NiPtAg2Au4 (P4/mmm)

This crystal was modelled from PtAgCu2 (P4/mmm; itself made from PtCu3 by substitution) by making a 2 + 2 superlattice of Pt and Ni (001) planes, then replacing Cu by Au.

Structure relaxed by PBEsol in a DFT program. Also run on that structure: r2SCAN. Relaxed separately: the machine-learned potential PET-OMat-S.

Computing times, on virtual CPUs of a shared Intel Xeon (Granite Rapids) server
Method | k-points | One run
PBEsol | 8×8×3 | 1.9 min on 2 CPUs
r2SCAN | 8×8×3 | 4.3 min on 1 CPU
PET-OMat-S | n/a | under 1 s on 1 CPU
One run is the wall time to compute the 16-atom cell from scratch, at fixed geometry with those k-points, plus any analysis of its bands, orbitals and charges, which differs between methods.

A machine-learned potential finds that this structure, once disturbed, distorts and gains at least 17 meV per atom. The density of states is a broadened average over interpolated bands, and can be 20% or more from the value at the Fermi level itself. The properties listed below are for a state with no moment on Ni.

The crystal is tetragonal (P4/mmm). Its primitive cell in POSCAR format:
NiPtAg2Au4
1.0
-4.6641 0 0
0 -4.6641 0
0 0 11.685
Au Ag Ni Pt
8 4 2 2
Direct
0.5 0 0.125
0.5 0 0.3681
0.5 0 0.625
0.5 0 0.8819
0 0.5 0.125
0 0.5 0.3681
0 0.5 0.625
0 0.5 0.8819
0.5 0.5 0.0025
0.5 0.5 0.2475
0.5 0.5 0.4976
0.5 0.5 0.7524
0 0 0.0017
0 0 0.2483
0 0 0.4962
0 0 0.7538

Formation energy (eV/atom): PBEsol gives 0.048, PET-OMat-S gives 0.027
Volume per atom (Å³): PBEsol gives 15.89, PET-OMat-S gives 16.75
Density of states within 0.4 eV of E_F (states/eV per atom): PBEsol gives 0.51, r2SCAN gives 0.46

It has no band gap in PBEsol.

At 0 K, PET-OMat-S finds almost no stiffness against one strain. In PBEsol it is unstable against its elements.